Relaxed structures: MgLa2Sn8

In MgLa2Sn8, one Sn atom in 24 (site 2 of 3) was replaced by Ga, Ge or Sb. All runs used one cell of 33 atoms, in which the atoms and the lattice relaxed.

MgLa2Sn8 (Cmmm), relaxed in PBEsol:
{"group": "Cmmm", "cell": {"a": 6.671, "b": 6.682, "c": 13.183}, "sites": [["La", "4k", 0, 0, 0.3244], ["Mg", "2a", 0, 0, 0], ["Sn", "4f", 0.25, 0.25, 0.5], ["Sn", "4l", 0, 0.5, 0.3162], ["Sn", "8m", 0.25, 0.25, 0.1374]]}

MgLa2Sn8 (Cmmm), relaxed in HSE06:
{"group": "Cmmm", "cell": {"a": 6.613, "b": 6.619, "c": 13.954}, "sites": [["La", "4k", 0, 0, 0.3315], ["Mg", "2a", 0, 0, 0], ["Sn", "4f", 0.25, 0.25, 0.5], ["Sn", "4l", 0, 0.5, 0.3124], ["Sn", "8m", 0.25, 0.25, 0.1423]]}

MgLa2Sn8 (Cmmm), relaxed in HSE12s:
{"group": "Cmmm", "cell": {"a": 6.618, "b": 6.621, "c": 13.971}, "sites": [["La", "4k", 0, 0, 0.3313], ["Mg", "2a", 0, 0, 0], ["Sn", "4f", 0.25, 0.25, 0.5], ["Sn", "4l", 0, 0.5, 0.3121], ["Sn", "8m", 0.25, 0.25, 0.1424]]}

Ga substituting for Sn (site 2 of 3) in MgLa2Sn8 (Cmmm), 1 in 24, relaxed in PBEsol:
{"group": "Cmm2", "cell": {"a": 6.656, "b": 19.913, "c": 13.199}, "sites": [["Ga", "2b", 0, 0.5, 0.315], ["La", "2a", 0, 0, 0.3233], ["La", "2a", 0, 0, 0.6758], ["La", "4e", 0, 0.3335, 0.6744], ["La", "4e", 0, 0.3348, 0.3246], ["Mg", "2a", 0, 0, 0.0023], ["Mg", "4e", 0, 0.333, 0.0008], ["Sn", "2b", 0, 0.5, 0.6843], ["Sn", "4c", 0.25, 0.25, 0.1389], ["Sn", "4c", 0.25, 0.25, 0.499], ["Sn", "4c", 0.25, 0.25, 0.8614], ["Sn", "4e", 0, 0.1663, 0.6812], ["Sn", "4e", 0, 0.1673, 0.3165], ["Sn", "8f", 0.2438, 0.4184, 0.14], ["Sn", "8f", 0.2474, 0.4183, 0.4982], ["Sn", "8f", 0.2496, 0.0835, 0.8632]]}

Ga substituting for Sn (site 2 of 3) in MgLa2Sn8 (Cmmm), 1 in 24, relaxed in r2SCAN:
{"group": "Cmm2", "cell": {"a": 6.734, "b": 20.134, "c": 13.365}, "sites": [["Ga", "2b", 0, 0.5, 0.3075], ["La", "2a", 0, 0, 0.3226], ["La", "2a", 0, 0, 0.6757], ["La", "4e", 0, 0.3336, 0.6753], ["La", "4e", 0, 0.3348, 0.3247], ["Mg", "2a", 0, 0, 0.004], ["Mg", "4e", 0, 0.3334, 0.0002], ["Sn", "2b", 0, 0.5, 0.6872], ["Sn", "4c", 0.25, 0.25, 0.1371], ["Sn", "4c", 0.25, 0.25, 0.4994], ["Sn", "4c", 0.25, 0.25, 0.8634], ["Sn", "4e", 0, 0.1664, 0.6831], ["Sn", "4e", 0, 0.1675, 0.3141], ["Sn", "8f", 0.2417, 0.4185, 0.1386], ["Sn", "8f", 0.2473, 0.4184, 0.4984], ["Sn", "8f", 0.2477, 0.0833, 0.865]]}

Ga substituting for Sn (site 2 of 3) in MgLa2Sn8 (Cmmm), 1 in 24, relaxed in HSE06:
{"group": "Cmm2", "cell": {"a": 6.574, "b": 19.729, "c": 14.025}, "sites": [["Ga", "2b", 0, 0.5, 0.3068], ["La", "2a", 0, 0, 0.3321], ["La", "2a", 0, 0, 0.6688], ["La", "4e", 0, 0.3329, 0.668], ["La", "4e", 0, 0.3356, 0.3306], ["Mg", "2a", 0, 0, 0.0001], ["Mg", "4e", 0, 0.3354, 0.0019], ["Sn", "2b", 0, 0.5, 0.6864], ["Sn", "4c", 0.25, 0.25, 0.1426], ["Sn", "4c", 0.25, 0.25, 0.4983], ["Sn", "4c", 0.25, 0.25, 0.8595], ["Sn", "4e", 0, 0.1665, 0.6863], ["Sn", "4e", 0, 0.1677, 0.3131], ["Sn", "8f", 0.2484, 0.4175, 0.4994], ["Sn", "8f", 0.2486, 0.4186, 0.1451], ["Sn", "8f", 0.2495, 0.0837, 0.8569]]}

Ga substituting for Sn (site 2 of 3) in MgLa2Sn8 (Cmmm), 1 in 24, relaxed in HSE12s (doubtful: it relaxed to a cell whose proportions differ from the given one's by over 8%):
{"group": "Cmm2", "cell": {"a": 6.568, "b": 19.718, "c": 14.084}, "sites": [["Ga", "2b", 0, 0.5, 0.3046], ["La", "2a", 0, 0, 0.3319], ["La", "2a", 0, 0, 0.6691], ["La", "4e", 0, 0.3329, 0.6679], ["La", "4e", 0, 0.3358, 0.331], ["Mg", "2a", 0, 0, 0], ["Mg", "4e", 0, 0.335, 0.0019], ["Sn", "2b", 0, 0.5, 0.6868], ["Sn", "4c", 0.25, 0.25, 0.1433], ["Sn", "4c", 0.25, 0.25, 0.4984], ["Sn", "4c", 0.25, 0.25, 0.8589], ["Sn", "4e", 0, 0.1665, 0.6871], ["Sn", "4e", 0, 0.1678, 0.3126], ["Sn", "8f", 0.2486, 0.4176, 0.4995], ["Sn", "8f", 0.2487, 0.4185, 0.145], ["Sn", "8f", 0.2499, 0.0837, 0.8569]]}

Ge substituting for Sn (site 2 of 3) in MgLa2Sn8 (Cmmm), 1 in 24, relaxed in PBEsol:
{"group": "Cmm2", "cell": {"a": 6.548, "b": 19.61, "c": 13.696}, "sites": [["Ge", "2b", 0, 0.5, 0.3119], ["La", "2a", 0, 0, 0.3276], ["La", "2a", 0, 0, 0.6725], ["La", "4e", 0, 0.3332, 0.6695], ["La", "4e", 0, 0.3372, 0.329], ["Mg", "2a", 0, 0, 0.0008], ["Mg", "4e", 0, 0.3312, 0.0012], ["Sn", "2b", 0, 0.5, 0.6842], ["Sn", "4c", 0.25, 0.25, 0.1451], ["Sn", "4c", 0.25, 0.25, 0.4979], ["Sn", "4c", 0.25, 0.25, 0.8566], ["Sn", "4e", 0, 0.1663, 0.6817], ["Sn", "4e", 0, 0.1675, 0.3173], ["Sn", "8f", 0.244, 0.4184, 0.1431], ["Sn", "8f", 0.2484, 0.4184, 0.4994], ["Sn", "8f", 0.2486, 0.4161, 0.8591]]}

Ge substituting for Sn (site 2 of 3) in MgLa2Sn8 (Cmmm), 1 in 24, relaxed in r2SCAN (doubtful: this method may have relaxed the cell to another structure than the given one):
{"group": "Cmm2", "cell": {"a": 6.69, "b": 19.805, "c": 13.799}, "sites": [["Ge", "2b", 0, 0.5, 0.2675], ["La", "2a", 0, 0, 0.3158], ["La", "2a", 0, 0, 0.6966], ["La", "4e", 0, 0.3328, 0.6659], ["La", "4e", 0, 0.3424, 0.3331], ["Mg", "2a", 0, 0, 0.9923], ["Mg", "4e", 0, 0.3146, 0.006], ["Sn", "2b", 0, 0.5, 0.7006], ["Sn", "4c", 0.25, 0.25, 0.1592], ["Sn", "4c", 0.25, 0.25, 0.4953], ["Sn", "4c", 0.25, 0.25, 0.8508], ["Sn", "4e", 0, 0.1652, 0.675], ["Sn", "4e", 0, 0.1686, 0.3227], ["Sn", "8f", 0.2313, 0.4107, 0.8698], ["Sn", "8f", 0.2365, 0.078, 0.504], ["Sn", "8f", 0.2381, 0.4162, 0.129]]}

Ge substituting for Sn (site 2 of 3) in MgLa2Sn8 (Cmmm), 1 in 24, relaxed in HSE06:
{"group": "Cmm2", "cell": {"a": 6.591, "b": 19.74, "c": 13.969}, "sites": [["Ge", "2b", 0, 0.5, 0.2944], ["La", "2a", 0, 0, 0.3283], ["La", "2a", 0, 0, 0.6741], ["La", "4e", 0, 0.3329, 0.6669], ["La", "4e", 0, 0.3382, 0.3321], ["Mg", "2a", 0, 0, 0.9995], ["Mg", "4e", 0, 0.329, 0.0023], ["Sn", "2b", 0, 0.5, 0.6885], ["Sn", "4c", 0.25, 0.25, 0.1488], ["Sn", "4c", 0.25, 0.25, 0.4973], ["Sn", "4c", 0.25, 0.25, 0.8559], ["Sn", "4e", 0, 0.1661, 0.6847], ["Sn", "4e", 0, 0.1681, 0.3156], ["Sn", "8f", 0.2421, 0.4182, 0.1418], ["Sn", "8f", 0.246, 0.4152, 0.8595], ["Sn", "8f", 0.2486, 0.0812, 0.5008]]}

Ge substituting for Sn (site 2 of 3) in MgLa2Sn8 (Cmmm), 1 in 24, relaxed in HSE12s:
{"group": "Cmm2", "cell": {"a": 6.596, "b": 19.743, "c": 13.998}, "sites": [["Ge", "2b", 0, 0.5, 0.2901], ["La", "2a", 0, 0, 0.3276], ["La", "2a", 0, 0, 0.6755], ["La", "4e", 0, 0.3328, 0.6668], ["La", "4e", 0, 0.3386, 0.3324], ["Mg", "2a", 0, 0, 0.9989], ["Mg", "4e", 0, 0.328, 0.0026], ["Sn", "2b", 0, 0.5, 0.6896], ["Sn", "4c", 0.25, 0.25, 0.1498], ["Sn", "4c", 0.25, 0.25, 0.4972], ["Sn", "4c", 0.25, 0.25, 0.8555], ["Sn", "4e", 0, 0.166, 0.6849], ["Sn", "4e", 0, 0.1682, 0.3157], ["Sn", "8f", 0.2418, 0.4181, 0.1411], ["Sn", "8f", 0.245, 0.4149, 0.8599], ["Sn", "8f", 0.2474, 0.081, 0.5012]]}

Sb substituting for Sn (site 2 of 3) in MgLa2Sn8 (Cmmm), 1 in 24, relaxed in PBEsol:
{"group": "Cmm2", "cell": {"a": 6.606, "b": 19.807, "c": 13.525}, "sites": [["La", "2a", 0, 0, 0.3236], ["La", "2a", 0, 0, 0.6787], ["La", "4e", 0, 0.3337, 0.671], ["La", "4e", 0, 0.3361, 0.329], ["Mg", "2a", 0, 0, 0.9977], ["Mg", "4e", 0, 0.3257, 0.0001], ["Sb", "2b", 0, 0.5, 0.3148], ["Sn", "2b", 0, 0.5, 0.6852], ["Sn", "4c", 0.25, 0.25, 0.1468], ["Sn", "4c", 0.25, 0.25, 0.4991], ["Sn", "4c", 0.25, 0.25, 0.8542], ["Sn", "4e", 0, 0.1667, 0.6818], ["Sn", "4e", 0, 0.1667, 0.318], ["Sn", "8f", 0.2445, 0.4152, 0.8633], ["Sn", "8f", 0.2462, 0.0822, 0.5017], ["Sn", "8f", 0.2468, 0.4156, 0.135]]}

Sb substituting for Sn (site 2 of 3) in MgLa2Sn8 (Cmmm), 1 in 24, relaxed in r2SCAN:
{"group": "Cmm2", "cell": {"a": 6.737, "b": 20.107, "c": 13.519}, "sites": [["La", "2a", 0, 0, 0.305], ["La", "2a", 0, 0, 0.7009], ["La", "4e", 0, 0.335, 0.6699], ["La", "4e", 0, 0.3394, 0.3307], ["Mg", "2a", 0, 0, 0.9952], ["Mg", "4e", 0, 0.3099, 0.0016], ["Sb", "2b", 0, 0.5, 0.3086], ["Sn", "2b", 0, 0.5, 0.6861], ["Sn", "4c", 0.25, 0.25, 0.1561], ["Sn", "4c", 0.25, 0.25, 0.4982], ["Sn", "4c", 0.25, 0.25, 0.8475], ["Sn", "4e", 0, 0.1664, 0.6749], ["Sn", "4e", 0, 0.1673, 0.3237], ["Sn", "8f", 0.2303, 0.4113, 0.8765], ["Sn", "8f", 0.233, 0.4132, 0.1199], ["Sn", "8f", 0.2372, 0.078, 0.5033]]}

Sb substituting for Sn (site 2 of 3) in MgLa2Sn8 (Cmmm), 1 in 24, relaxed in HSE06:
{"group": "Cmm2", "cell": {"a": 6.635, "b": 19.876, "c": 13.862}, "sites": [["La", "2a", 0, 0, 0.3228], ["La", "2a", 0, 0, 0.6797], ["La", "4e", 0, 0.334, 0.6672], ["La", "4e", 0, 0.3364, 0.3333], ["Mg", "2a", 0, 0, 0.9983], ["Mg", "4e", 0, 0.3209, 0.9996], ["Sb", "2b", 0, 0.5, 0.3075], ["Sn", "2b", 0, 0.5, 0.6928], ["Sn", "4c", 0.25, 0.25, 0.1504], ["Sn", "4c", 0.25, 0.25, 0.4992], ["Sn", "4c", 0.25, 0.25, 0.8502], ["Sn", "4e", 0, 0.1666, 0.6816], ["Sn", "4e", 0, 0.1666, 0.3172], ["Sn", "8f", 0.2408, 0.4144, 0.8645], ["Sn", "8f", 0.2419, 0.4144, 0.1341], ["Sn", "8f", 0.2424, 0.0813, 0.5018]]}

Sb substituting for Sn (site 2 of 3) in MgLa2Sn8 (Cmmm), 1 in 24, relaxed in HSE12s:
{"group": "Cmm2", "cell": {"a": 6.638, "b": 19.877, "c": 13.893}, "sites": [["La", "2a", 0, 0, 0.3219], ["La", "2a", 0, 0, 0.6809], ["La", "4e", 0, 0.3341, 0.6669], ["La", "4e", 0, 0.3366, 0.3336], ["Mg", "2a", 0, 0, 0.9981], ["Mg", "4e", 0, 0.3201, 0.9996], ["Sb", "2b", 0, 0.5, 0.3065], ["Sn", "2b", 0, 0.5, 0.6938], ["Sn", "4c", 0.25, 0.25, 0.151], ["Sn", "4c", 0.25, 0.25, 0.4991], ["Sn", "4c", 0.25, 0.25, 0.8497], ["Sn", "4e", 0, 0.1666, 0.6815], ["Sn", "4e", 0, 0.1667, 0.3173], ["Sn", "8f", 0.24, 0.4142, 0.8648], ["Sn", "8f", 0.2409, 0.4143, 0.1337], ["Sn", "8f", 0.2414, 0.081, 0.5019]]}
